Relaxed structures: HfC

One point defect at a time was put into HfC: C vacancy; Hf vacancy; C interstitial. The perfect cell has 32 atoms. Its lattice was held, and the atoms relaxed.

A neutral C interstitial in HfC (Fm-3m), 32-atom cell, relaxed in r2SCAN (VASP):
{"group": "Fmm2", "cell": {"a": 13.107, "b": 13.107, "c": 9.268}, "sites": [["C", "4a", 0, 0, 0.3134], ["C", "8c", 0, 0.1263, 0.6257], ["C", "8c", 0, 0.1301, 0.1204], ["C", "8d", 0.1053, 0, 0.3714], ["C", "8d", 0.1282, 0, 0.873], ["C", "16e", 0.1289, 0.245, 0.8756], ["C", "16e", 0.2499, 0.1235, 0.1234], ["Hf", "8c", 0, 0.1207, 0.8757], ["Hf", "8c", 0, 0.1494, 0.3841], ["Hf", "8d", 0.1243, 0, 0.6281], ["Hf", "8d", 0.1243, 0, 0.1204], ["Hf", "16e", 0.1265, 0.2491, 0.1274], ["Hf", "16e", 0.2491, 0.1266, 0.3743]]}

A neutral C interstitial in HfC (Fm-3m), 32-atom cell, relaxed in PBEsol (VASP):
{"group": "Fmm2", "cell": {"a": 13.025, "b": 13.025, "c": 9.21}, "sites": [["C", "4a", 0, 0, 0.3071], ["C", "8c", 0, 0.1263, 0.6262], ["C", "8c", 0, 0.1295, 0.1219], ["C", "8d", 0.1049, 0, 0.3704], ["C", "8d", 0.1282, 0, 0.873], ["C", "16e", 0.1289, 0.2447, 0.8763], ["C", "16e", 0.2498, 0.1236, 0.6235], ["Hf", "8c", 0, 0.1206, 0.8758], ["Hf", "8c", 0, 0.149, 0.3849], ["Hf", "8d", 0.1241, 0, 0.6276], ["Hf", "8d", 0.1251, 0, 0.1195], ["Hf", "16e", 0.1266, 0.2491, 0.1279], ["Hf", "16e", 0.2485, 0.1262, 0.3743]]}
